Monoclinic NbW3Se2S2Te4 from first principles

NbW3Se2S2Te4 was modelled from NbW3Se4Te4 (Pm; itself made from WSe2 by substitution) by replacing 50% of the Se by S in an ordered pattern.

Method
Structure relaxed by PBE+D3(BJ) in the program VASP.

Computing times, on virtual CPUs of a shared server
Method | k-points | One run
PBE+D3(BJ) (VASP) | 5×9×2 | 3.2 min on 2 CPUs
r2SCAN+rVV10 (VASP) | 5×9×2 | 4.5 min on 6 CPUs
One run is the wall time to compute the 12-atom cell from scratch, at fixed geometry with those k-points, plus any analysis of its bands, orbitals and charges, which differs between methods.

The density of states is a broadened average over interpolated bands, and can be 20% or more from the value at the Fermi level itself. The orbitals' densities at the program's own Fermi level add up to more than the PBE+D3(BJ) density of states. Two such values in three are over 10% too low, and some by half. The formation energy's elemental references include the S8 molecule.

Structure
The crystal is monoclinic (Pm). Its primitive cell in fractional coordinates:
a, b, c = 5.872, 3.368, 13.188 Å; α, β, γ = 90°, 89.39°, 90°
S 0.3203 0 0.8747
S 0.6805 0 0.3626
Se 0.8224 0.5 0.8881
Se 0.6829 0 0.1164
Nb 0.3596 0 0.2472
Te 0.1641 0.5 0.39
Te 0.3297 0 0.6188
Te 0.174 0.5 0.1044
Te 0.8258 0.5 0.6219
W 0.161 0.5 0.7637
W 0.6528 0 0.7655
W 0.8268 0.5 0.2469

Properties
Formation energy (eV/atom): PBE+D3(BJ) gives −0.445
Volume per atom (Å³): PBE+D3(BJ) gives 21.73
Density of states within 0.4 eV of E_F (states/eV per atom): PBE+D3(BJ) gives 0.31

It has no band gap in PBE+D3(BJ), and the states at the Fermi level are mainly W d and Nb d. Local-orbital optB88-vdW in the program CP2K disagrees on the volume per atom, giving 23.94 Å³.